Relaxed structures: TaIrGe

In TaIrGe, one Ir atom in 8 was replaced by Co, Ru or Pt. All runs used one cell of 24 atoms, in which the atoms and the lattice relaxed.

Co substituting for Ir in TaIrGe (F-43m), 1 in 8, relaxed in r2SCAN:
{"group": "F-43m", "cell": {"a": 11.895}, "sites": [["Co", "4d", 0.25, 0.25, 0.75], ["Ge", "16e", 0.1245, 0.1245, 0.3755], ["Ge", "16e", 0.1287, 0.1287, 0.8713], ["Ir", "4c", 0.25, 0.25, 0.25], ["Ir", "24f", 0, 0, 0.25], ["Ta", "16e", 0.1249, 0.1249, 0.1249], ["Ta", "16e", 0.1286, 0.1286, 0.6286]]}

Co substituting for Ir in TaIrGe (F-43m), 1 in 8, relaxed in PBEsol:
{"group": "F-43m", "cell": {"a": 11.85}, "sites": [["Co", "4d", 0.25, 0.25, 0.75], ["Ge", "16e", 0.1245, 0.1245, 0.3755], ["Ge", "16e", 0.1287, 0.1287, 0.8713], ["Ir", "4c", 0.25, 0.25, 0.25], ["Ir", "24f", 0, 0, 0.25], ["Ta", "16e", 0.1249, 0.1249, 0.1249], ["Ta", "16e", 0.1286, 0.1286, 0.6286]]}

Ru substituting for Ir in TaIrGe (F-43m), 1 in 8, relaxed in r2SCAN:
{"group": "F-43m", "cell": {"a": 11.961}, "sites": [["Ge", "16e", 0.1249, 0.1249, 0.3751], ["Ge", "16e", 0.1265, 0.1265, 0.8735], ["Ir", "4c", 0.25, 0.25, 0.25], ["Ir", "24f", 0, 0, 0.2497], ["Ru", "4d", 0.25, 0.25, 0.75], ["Ta", "16e", 0.1247, 0.1247, 0.1247], ["Ta", "16e", 0.1257, 0.1257, 0.6257]]}

Ru substituting for Ir in TaIrGe (F-43m), 1 in 8, relaxed in PBEsol:
{"group": "F-43m", "cell": {"a": 11.914}, "sites": [["Ge", "16e", 0.1249, 0.1249, 0.3751], ["Ge", "16e", 0.1265, 0.1265, 0.8735], ["Ir", "4c", 0.25, 0.25, 0.25], ["Ir", "24f", 0, 0, 0.2497], ["Ru", "4d", 0.25, 0.25, 0.75], ["Ta", "16e", 0.1247, 0.1247, 0.1247], ["Ta", "16e", 0.1257, 0.1257, 0.6257]]}

Pt substituting for Ir in TaIrGe (F-43m), 1 in 8, relaxed in r2SCAN:
{"group": "F-43m", "cell": {"a": 11.979}, "sites": [["Ge", "16e", 0.1236, 0.1236, 0.8764], ["Ge", "16e", 0.1255, 0.1255, 0.3745], ["Ir", "4c", 0.25, 0.25, 0.25], ["Ir", "24f", 0, 0, 0.2507], ["Pt", "4d", 0.25, 0.25, 0.75], ["Ta", "16e", 0.1239, 0.1239, 0.6239], ["Ta", "16e", 0.1251, 0.1251, 0.1251]]}

Pt substituting for Ir in TaIrGe (F-43m), 1 in 8, relaxed in PBEsol:
{"group": "F-43m", "cell": {"a": 11.935}, "sites": [["Ge", "16e", 0.1236, 0.1236, 0.8764], ["Ge", "16e", 0.1255, 0.1255, 0.3745], ["Ir", "4c", 0.25, 0.25, 0.25], ["Ir", "24f", 0, 0, 0.2507], ["Pt", "4d", 0.25, 0.25, 0.75], ["Ta", "16e", 0.1239, 0.1239, 0.6239], ["Ta", "16e", 0.1251, 0.1251, 0.1251]]}
